Relaxed structures: ZrVCSi

In ZrVCSi, every Zr atom was replaced by Ti, Nb or Hf. Each began in the structure of ZrVCSi, and the atoms and the lattice relaxed within its symmetry.

TiVCSi (R3m), unstable to distortion according to a learned potential, relaxed in PBEsol:
{"group": "R3m", "cell": {"a": 2.941, "c": 19.183}, "sites": [["C", "3a", 0, 0, 0.247], ["Si", "3a", 0, 0, 0.7536], ["Ti", "3a", 0, 0, 0.9756], ["V", "3a", 0, 0, 0.5238]]}

NbVCSi (R3m), unstable to distortion according to a learned potential, relaxed in r2SCAN:
{"group": "R3m", "cell": {"a": 3.025, "c": 19.471}, "sites": [["C", "3a", 0, 0, 0.7569], ["Nb", "3a", 0, 0, 0.0232], ["Si", "3a", 0, 0, 0.2449], ["V", "3a", 0, 0, 0.4751]]}

TiVCSi (R3m), held on the lattice of ZrVCSi, relaxed in r2SCAN:
{"group": "R3m", "cell": {"a": 3.144, "c": 19.492}, "sites": [["C", "3a", 0, 0, 0.2468], ["Si", "3a", 0, 0, 0.7547], ["Ti", "3a", 0, 0, 0.9717], ["V", "3a", 0, 0, 0.5268]]}

TiVCSi (R3m), held on the lattice of ZrVCSi, relaxed in PBEsol:
{"group": "R3m", "cell": {"a": 3.09, "c": 19.606}, "sites": [["C", "3a", 0, 0, 0.2469], ["Si", "3a", 0, 0, 0.7545], ["Ti", "3a", 0, 0, 0.9726], ["V", "3a", 0, 0, 0.526]]}
